Relaxed structures: TiH

In TiH, every Ti atom was replaced by Zr or Sn. Each began in the structure of TiH, and the atoms and the lattice relaxed within its symmetry.

TiH (P42/mmc), unstable to distortion according to a learned potential, relaxed in PBEsol:
{"group": "P4_2/mmc", "cell": {"a": 2.916, "c": 4.553}, "sites": [["H", "2e", 0, 0, 0.25], ["Ti", "2c", 0, 0.5, 0]]}

SnH (P42/mmc), unstable to distortion according to a learned potential, relaxed in PBEsol:
{"group": "P4_2/mmc", "cell": {"a": 3.935, "c": 4.079}, "sites": [["H", "2e", 0, 0, 0.25], ["Sn", "2c", 0, 0.5, 0]]}

ZrH (P42/mmc), held on the lattice of TiH, relaxed in PBEsol:
{"group": "P4_2/mmc", "cell": {"a": 2.916, "c": 4.553}, "sites": [["H", "2e", 0, 0, 0.25], ["Zr", "2c", 0, 0.5, 0]]}
